Sn3C5Si4 (P3m1)

This crystal was derived from Sn3Ge5Si4 (P3m1; itself made from Ge by substitution) by replacing Ge by C.

VASP relaxed the cell in PBEsol, with PBE PAW potentials (C, Si, Sn_d), a 520 eV cutoff, Gaussian smearing of 0.1 eV. A copy was also relaxed with the machine-learned potential PET-MAD-S 1.6.

Computing times, on virtual CPUs of a shared Intel Xeon server
Method | k-points | One run
PBEsol (VASP) | 11×11×2 | 3.1 min on 1 CPU
PET-MAD-S 1.6 | n/a | under 1 s on 1 CPU
One run is the wall time to compute the 12-atom cell from scratch, at fixed geometry with those k-points, plus any analysis of its bands, orbitals and charges, which differs between methods.

An atom moved by 2.0 Å as the cell relaxed, so its bonds may not be those that it was built with. The cell's proportions changed by 46% as it relaxed. A machine-learned potential finds that this structure, once disturbed, distorts and gains at least 225 meV per atom. The formation energy's elemental references include diamond-cubic C. The density of states is a broadened average over interpolated bands, and can be 20% or more from the value at the Fermi level itself.

data_Sn3C5Si4
_symmetry_space_group_name_H-M 'P3m1'
_symmetry_Int_Tables_number 156
_cell_length_a 3.034
_cell_length_b 3.034
_cell_length_c 22.102
_cell_angle_alpha 90
_cell_angle_beta 90
_cell_angle_gamma 120
loop_
_atom_site_label
_atom_site_fract_x
_atom_site_fract_y
_atom_site_fract_z
Si1 0 0 0.9682
Si2 0.3333 0.6667 0.7157
Si3 0 0 0.6015
Si4 0.3333 0.6667 0.0488
C1 0.3333 0.6667 0.6288
C2 0.3333 0.6667 0.4927
C3 0 0 0.5133
C4 0 0 0.329
C5 0 0 0.2693
Sn1 0 0 0.8456
Sn2 0.3333 0.6667 0.3883
Sn3 0.3333 0.6667 0.1989

Method | Formation energy (eV/atom) | Volume per atom (Å³) | Density of states within 0.4 eV of E_F (states/eV per atom)
PBEsol | 0.821 | 14.68 | 0.29
PET-MAD-S 1.6 | 0.915 | 14.71 | n/a

It has no band gap in PBEsol.

At 0 K, PET-MAD-S 1.6 finds a vibration that is very soft or unstable. In PBEsol it is unstable against its elements.